Relaxed structures: Sc2InGaO6

A uniaxial stress strained Sc2InGaO6 along [1-100]. Positive strain is tensile. The atoms and the rest of the lattice relaxed, so that the only stress is the imposed one.

Sc2InGaO6 (R3), relaxed in r2SCAN+D3(BJ):
{"group": "R3", "cell": {"a": 5.275, "c": 14.117}, "sites": [["Ga", "3a", 0, 0, 0.8529], ["In", "3a", 0, 0, 0.3589], ["O", "9b", 0.0077, 0.7151, 0.7524], ["O", "9b", 0.0296, 0.346, 0.9143], ["Sc", "3a", 0, 0, 0.1459], ["Sc", "3a", 0, 0, 0.6421]]}

Sc2InGaO6 (R3), -1.5% uniaxial strain along [1-100], relaxed in r2SCAN:
10
Lattice="-1.4971 2.6535 -4.7382 3.0129 -0.0062 -4.7475 -1.497 -2.6657 -4.745" pbc="T T T"
Ga 0.024 -0.021 -12.132
Sc 0.002 -0.015 -9.144
O -0.043 -1.906 -8.272
O 1.642 0.891 -8.268
O -1.567 0.993 -8.26
O 1.549 -1.138 -5.963
O -1.709 -0.81 -5.97
O 0.186 1.912 -5.96
In 0.016 0 -5.102
Sc -0.006 0.001 -2.084

Sc2InGaO6 (R3), -1.5% uniaxial strain along [1-100], relaxed in PBEsol:
10
Lattice="-1.4956 2.6509 -4.728 3.0089 -0.0058 -4.7368 -1.4955 -2.6623 -4.7345" pbc="T T T"
Ga 0.023 -0.02 -12.111
Sc 0.002 -0.015 -9.123
O -0.051 -1.895 -8.251
O 1.636 0.881 -8.247
O -1.555 0.996 -8.24
O -1.714 -0.817 -5.952
O 1.558 -1.139 -5.945
O 0.182 1.92 -5.943
In 0.016 0.001 -5.101
Sc -0.007 0.001 -2.083

Sc2InGaO6 (R3), +1.5% uniaxial strain along [1-100], relaxed in r2SCAN:
10
Lattice="-1.5561 2.6329 -4.7108 3.0912 0.006 -4.7005 -1.556 -2.6205 -4.704" pbc="T T T"
Ga -0.026 0.021 -12.044
Sc -0.004 0.016 -9.065
O -0.074 -1.862 -8.193
O 1.679 0.894 -8.198
O -1.64 0.992 -8.206
O 1.573 -1.095 -5.916
O -1.786 -0.779 -5.909
O 0.184 1.908 -5.92
In -0.017 -0.001 -5.071
Sc 0.006 -0.002 -2.056

Sc2InGaO6 (R3), +1.5% uniaxial strain along [1-100], relaxed in PBEsol:
10
Lattice="-1.5537 2.629 -4.6987 3.088 0.0055 -4.6892 -1.5536 -2.6176 -4.6924" pbc="T T T"
Ga -0.025 0.02 -12.019
Sc -0.003 0.015 -9.042
O -0.08 -1.853 -8.171
O 1.675 0.882 -8.176
O -1.627 0.992 -8.183
O 1.583 -1.096 -5.898
O -1.791 -0.787 -5.89
O 0.181 1.916 -5.9
In -0.016 -0.001 -5.068
Sc 0.007 -0.002 -2.055

Sc2InGaO6 (R3), +3% uniaxial strain along [1-100], relaxed in r2SCAN:
10
Lattice="-1.5874 2.6219 -4.7011 3.129 0.0119 -4.6793 -1.5867 -2.5969 -4.6873" pbc="T T T"
Ga -0.056 0.043 -12.008
Sc -0.009 0.032 -9.032
O -0.092 -1.839 -8.159
O 1.694 0.898 -8.17
O -1.679 0.993 -8.185
O 1.584 -1.075 -5.897
O -1.824 -0.765 -5.881
O 0.18 1.904 -5.904
In -0.034 -0.002 -5.058
Sc 0.012 -0.004 -2.044

Sc2InGaO6 (R3), +3% uniaxial strain along [1-100], relaxed in PBEsol:
10
Lattice="-1.5845 2.6172 -4.688 3.1261 0.0108 -4.6678 -1.5839 -2.5945 -4.6755" pbc="T T T"
Ga -0.053 0.039 -11.982
Sc -0.008 0.03 -9.008
O -1.665 0.99 -8.161
O -0.097 -1.832 -8.136
O 1.69 0.883 -8.146
O 1.594 -1.075 -5.878
O -1.829 -0.773 -5.864
O 0.178 1.912 -5.884
In -0.034 -0.003 -5.055
Sc 0.013 -0.004 -2.043

Sc2InGaO6 (R3), +3% uniaxial strain along [1-100], relaxed in r2SCAN+D3(BJ):
10
Lattice="-1.5824 2.6156 -4.6821 3.123 0.0117 -4.6618 -1.5818 -2.5911 -4.6686" pbc="T T T"
Ga -0.052 0.042 -11.96
Sc -0.007 0.032 -8.993
O -1.674 0.989 -8.153
O -0.089 -1.837 -8.128
O 1.693 0.895 -8.139
O 1.582 -1.072 -5.875
O -1.82 -0.763 -5.859
O 0.182 1.9 -5.882
In -0.033 -0.002 -5.039
Sc 0.012 -0.004 -2.034

Sc2InGaO6 (R3), +3% uniaxial strain along [1-100], other dimensions held, relaxed in r2SCAN:
10
Lattice="-1.572 2.6435 -4.7234 3.144 0 -4.7234 -1.572 -2.6435 -4.7234" pbc="T T T"
Ga -0.011 0.007 -12.096
Sc 0.014 0.005 -9.106
O -0.066 -1.883 -8.222
O 1.716 0.891 -8.23
O -1.648 0.99 -8.232
O 1.603 -1.109 -5.946
O -1.804 -0.794 -5.923
O 0.197 1.911 -5.939
In -0.011 -0.012 -5.094
Sc 0.011 -0.005 -2.063

Sc2InGaO6 (R3), +3% uniaxial strain along [1-100], other dimensions held, relaxed in PBEsol:
10
Lattice="-1.5701 2.6403 -4.7122 3.1402 0 -4.7122 -1.5701 -2.6403 -4.7122" pbc="T T T"
Ga -0.011 0.007 -12.072
Sc 0.013 0.005 -9.084
O -0.073 -1.872 -8.201
O 1.711 0.878 -8.208
O -1.636 0.99 -8.21
O 1.612 -1.109 -5.928
O -1.81 -0.801 -5.906
O 0.193 1.919 -5.921
In -0.011 -0.012 -5.092
Sc 0.011 -0.005 -2.063
